Relaxed structures: Cu3TaTe4

In Cu3TaTe4, every Te atom was replaced by S or Se. Each began in the structure of Cu3TaTe4, and the atoms and the lattice relaxed within its symmetry.

Cu3TaS4 (P-43m), relaxed in PBE (SIESTA):
{"group": "P-43m", "cell": {"a": 5.586}, "sites": [["Cu", "3d", 0, 0, 0.5], ["S", "4e", 0.2401, 0.2401, 0.2401], ["Ta", "1a", 0, 0, 0]]}
